Relaxed structures: Ag2PdO2

Biaxial strain was applied to Ag2PdO2 in the (001) plane. Positive strain is tensile. The atoms and the rest of the lattice relaxed, so that the only stress is the imposed one.

Ag2PdO2 (Immm), +1.2% biaxial strain in the (001) plane, relaxed in PBE (VASP):
{"group": "Immm", "cell": {"a": 3.081, "b": 4.62, "c": 10.074}, "sites": [["Ag", "4i", 0, 0, 0.3594], ["O", "4j", 0, 0.5, 0.3634], ["Pd", "2a", 0, 0, 0]]}

Ag2PdO2 (Immm), +2.4% biaxial strain in the (001) plane, relaxed in PBE (VASP):
{"group": "Immm", "cell": {"a": 3.118, "b": 4.675, "c": 9.927}, "sites": [["Ag", "4i", 0, 0, 0.3585], ["O", "4j", 0, 0.5, 0.3628], ["Pd", "2a", 0, 0, 0]]}

Ag2PdO2 (Immm), +3.6% biaxial strain in the (001) plane, relaxed in PBE (VASP):
{"group": "Immm", "cell": {"a": 3.154, "b": 4.73, "c": 9.79}, "sites": [["Ag", "4i", 0, 0, 0.3576], ["O", "4j", 0, 0.5, 0.3623], ["Pd", "2a", 0, 0, 0]]}

Ag2PdO2 (Immm), +3.6% biaxial strain in the (001) plane, relaxed in r2SCAN (VASP):
{"group": "Immm", "cell": {"a": 3.123, "b": 4.72, "c": 9.542}, "sites": [["Ag", "4i", 0, 0, 0.3555], ["O", "4j", 0, 0.5, 0.3592], ["Pd", "2a", 0, 0, 0]]}

Ag2PdO2 (Immm), +3.6% biaxial strain in the (001) plane, other dimensions held, relaxed in PBE (VASP):
{"group": "Immm", "cell": {"a": 3.154, "b": 4.73, "c": 10.233}, "sites": [["Ag", "4i", 0, 0, 0.3603], ["O", "4j", 0, 0.5, 0.3677], ["Pd", "2a", 0, 0, 0]]}
